LaPdGeC (P4/nmm)

This crystal was built from LaPdGeN (P4/nmm) by replacing N by C.

The DFT code relaxed the cell in r2SCAN, with the DFT code's soft PAW datasets, plane waves to 500 eV, Gaussian smearing of 0.1 eV. A copy was also relaxed with PBEsol.

Computing times, on virtual CPUs of a shared AMD EPYC server
Method | k-points | One run
r2SCAN | 9×9×4 | 45 s on 1 CPU
PBEsol | 9×9×4 | 37 s on 1 CPU
r2SCAN+D3(BJ)-ATM | 9×9×4 | 26 s on 1 CPU
HSE06 | 7×7×3 | 92 s on 2 CPUs
HSE12s+SOC | 7×7×3 | 2.8 min on 12 CPUs
One run is the wall time to compute the 8-atom cell from scratch, at fixed geometry with those k-points, plus any analysis of its bands, orbitals and charges, which differs between methods.

The formation energy's elemental references include diamond-cubic C. The resistivity is only the part that phonons cause in a perfect, ordered crystal, by the Boltzmann equation with harmonic phonons and no thermal expansion. In tests, half of 74 compounds measured 1.1 to 2 times r2SCAN's value, or 1.2 to 2.1 times PBEsol's, in part from their defects. A quarter measured more, carbides often several times as much, and a few about a third less than was computed. The mean over directions is the inverse of the mean conductivity, and is near a polycrystal's value.

{"space_group": "P4/nmm (No. 129, origin choice 1)", "abc_angstrom": [4.03, 4.03, 9.08], "angles": [90, 90, 90], "sites": [["C", "2c", 0, 0.5, 0.3716], ["Ge", "2c", 0, 0.5, 0.1649], ["Pd", "2a", 0, 0, 0], ["La", "2c", 0.5, 0, 0.3533]]}

Formation energy (eV/atom): r2SCAN gives −0.499, PBEsol gives −0.403
Volume per atom (Å³): r2SCAN gives 18.43, PBEsol gives 17.91
Resistivity from phonons at 300 K (mean over directions), in μΩ cm: r2SCAN gives 46.6, PBEsol gives 46.5
Bulk modulus (GPa): PBEsol gives 120

It has no band gap in r2SCAN. It has none in HSE06 or HSE12s+SOC either. The machine-learned potential MACE-MPA-0 disagrees on the bulk modulus, giving 84 GPa.

At 0 K, r2SCAN finds no imaginary vibration in a supercell of 144 atoms.